Crystal record: Li2BaGeSTeSe2 (Cm)

Li2BaGeSTeSe2 was derived from Li2BaSiSSe3 (Cm) by replacing 33.3% of the Se by Te in an ordered pattern, then replacing Si by Ge.

We optimised the atoms and lattice with plane-wave HSE06 in VASP, keeping the symmetry. For comparison we relaxed it with r2SCAN (VASP) and the machine-learned potential MACE-MPA-0.

Computing times, on virtual CPUs of a shared Intel Xeon server
Method | k-points | One run
HSE06 (VASP) | 3×3×3 | not given
r2SCAN (VASP) | 5×5×5 | not given
MS2 (GPAW) | 5×5×5 | 3.9 min on 2 CPUs
TASK (GPAW) | 5×5×5 | 2.5 min on 2 CPUs
HSEsol (VASP) | 3×3×3 | not given
MACE-MPA-0 | n/a | under 1 s on 1 CPU
One run is the wall time to compute the 8-atom cell from scratch, at fixed geometry with those k-points, plus any analysis of its bands, orbitals and charges, which differs between methods. Semilocal runs correct the energies, forces and stresses of HSE06 (VASP) for a coarse k-mesh, and a single run's time leaves them out.

Spin-orbit coupling is left out of the properties listed below, though the crystal holds Te. The formation energy's elemental references include the S8 molecule. The HSE06 k-mesh is coarse, which can put its gap about 0.05 eV off.

Property | HSE06 | r2SCAN | MACE-MPA-0
Band gap (eV) | 1.99 | 1.43 | n/a
Formation energy (eV/atom) | −1.238 | −1.288 | −1.108
Volume per atom (Å³) | 26.62 | 26.69 | 27.21
Bulk modulus (GPa) | n/a | n/a | 28
Harmonic-mean electron mass (m_e) | n/a | 0.402 | n/a
Harmonic-mean hole mass (m_e) | n/a | 0.77 | n/a

In HSE06 the gap is direct. LDA in the program GPAW disagrees on the band gap, giving 0.80 eV. PBEsol in the program VASP disagrees on the band gap, giving 0.90 eV.

At 0 K, MACE-MPA-0 finds no imaginary vibration in a supercell of 64 atoms.

The crystal is monoclinic (Cm). Its primitive cell in extended XYZ format, in Å:
8
Lattice="4.3395 -4.8815 0.0607 4.3395 4.8815 0.0607 -4.2075 0 4.9681" pbc="T T T"
Li 0.002 -2.656 5.002
Li 0.002 2.656 5.002
Ge -2.107 0 2.665
S -3.437 0 4.442
Te 5.159 0 0.643
Se 3.612 -2.97 2.636
Se 3.612 2.97 2.636
Ba 2.115 0 2.386